Relaxed structures: Sc3RuRh2Ga3

In Sc3RuRh2Ga3, every Ru atom was replaced by Cu, Ir or Pt. Each began in the structure of Sc3RuRh2Ga3, and the atoms and the lattice relaxed within its symmetry.

Sc3CuRh2Ga3 (P-62m), relaxed in PBEsol:
{"group": "P-62m", "cell": {"a": 7.165, "c": 3.25}, "sites": [["Cu", "1a", 0, 0, 0], ["Ga", "3g", 0, 0.2681, 0.5], ["Rh", "2d", "1/3", "2/3", 0.5], ["Sc", "3f", 0, 0.6018, 0]]}

Sc3IrRh2Ga3 (P-62m), relaxed in PBEsol:
{"group": "P-62m", "cell": {"a": 7.297, "c": 3.154}, "sites": [["Ga", "3g", 0, 0.2815, 0.5], ["Ir", "1a", 0, 0, 0], ["Rh", "2d", "1/3", "2/3", 0.5], ["Sc", "3f", 0, 0.6111, 0]]}

Sc3PtRh2Ga3 (P-62m), relaxed in PBEsol:
{"group": "P-62m", "cell": {"a": 7.063, "c": 3.462}, "sites": [["Ga", "3g", 0, 0.2713, 0.5], ["Pt", "1a", 0, 0, 0], ["Rh", "2d", "1/3", "2/3", 0.5], ["Sc", "3f", 0, 0.5994, 0]]}
